Relaxed structures: PbSi3C2Ge2

Biaxial strain was applied to PbSi3C2Ge2 in the (001) plane. Positive strain is tensile. Indices refer to the conventional cell of the ordered crystal (Cm). The atoms and the rest of the lattice relaxed, so that the only stress is the imposed one.

PbSi3C2Ge2 (Cm), unstable to distortion according to a learned potential, relaxed in PBEsol (GPAW):
{"group": "Cm", "cell": {"a": 10.958, "b": 3.081, "c": 8.619, "beta": 100.55}, "sites": [["C", "2a", 0.2518, 0, 0.8122], ["C", "2a", 0.4952, 0.5, 0.9553], ["Ge", "2a", 0.0097, 0.5, 0.5405], ["Ge", "2a", 0.2791, 0.5, 0.1909], ["Pb", "2a", 0.2478, 0, 0.5112], ["Si", "2a", 0.069, 0.5, 0.0549], ["Si", "2a", 0.0799, 0, 0.7752], ["Si", "2a", 0.3175, 0.5, 0.91]]}

PbSi3C2Ge2 (Cm), -0.5% biaxial strain in the (001) plane, relaxed in PBEsol (GPAW):
{"group": "Cm", "cell": {"a": 10.903, "b": 3.065, "c": 8.641, "beta": 100.49}, "sites": [["C", "2a", 0.2517, 0, 0.811], ["C", "2a", 0.4957, 0.5, 0.9554], ["Ge", "2a", 0.0089, 0.5, 0.5405], ["Ge", "2a", 0.2806, 0.5, 0.1914], ["Pb", "2a", 0.2469, 0, 0.5112], ["Si", "2a", 0.0697, 0.5, 0.0559], ["Si", "2a", 0.0792, 0, 0.7749], ["Si", "2a", 0.3174, 0.5, 0.9098]]}

PbSi3C2Ge2 (Cm), +0.5% biaxial strain in the (001) plane, relaxed in PBEsol (GPAW):
{"group": "Cm", "cell": {"a": 11.012, "b": 3.096, "c": 8.596, "beta": 100.7}, "sites": [["C", "2a", 0.2517, 0, 0.8133], ["C", "2a", 0.4948, 0.5, 0.955], ["Ge", "2a", 0.0104, 0.5, 0.5401], ["Ge", "2a", 0.2779, 0.5, 0.1904], ["Pb", "2a", 0.2486, 0, 0.5114], ["Si", "2a", 0.0684, 0.5, 0.0542], ["Si", "2a", 0.0805, 0, 0.7753], ["Si", "2a", 0.3177, 0.5, 0.9102]]}

PbSi3C2Ge2 (Cm), +1% biaxial strain in the (001) plane, relaxed in PBEsol (GPAW):
{"group": "Cm", "cell": {"a": 11.067, "b": 3.111, "c": 8.572, "beta": 100.8}, "sites": [["C", "2a", 0.2517, 0, 0.8146], ["C", "2a", 0.4943, 0.5, 0.9548], ["Ge", "2a", 0.0112, 0.5, 0.5398], ["Ge", "2a", 0.2765, 0.5, 0.19], ["Pb", "2a", 0.2496, 0, 0.5115], ["Si", "2a", 0.0677, 0.5, 0.0532], ["Si", "2a", 0.0811, 0, 0.7755], ["Si", "2a", 0.3179, 0.5, 0.9105]]}

PbSi3C2Ge2 (Cm), +1% biaxial strain in the (001) plane, other dimensions held, relaxed in PBEsol (GPAW):
{"group": "Cm", "cell": {"a": 11.067, "b": 3.111, "c": 8.622, "beta": 100.73}, "sites": [["C", "2a", 0.2519, 0, 0.8144], ["C", "2a", 0.4944, 0.5, 0.9544], ["Ge", "2a", 0.0113, 0.5, 0.5419], ["Ge", "2a", 0.2762, 0.5, 0.1891], ["Pb", "2a", 0.2493, 0, 0.512], ["Si", "2a", 0.0678, 0.5, 0.0521], ["Si", "2a", 0.0812, 0, 0.7759], ["Si", "2a", 0.3178, 0.5, 0.9102]]}
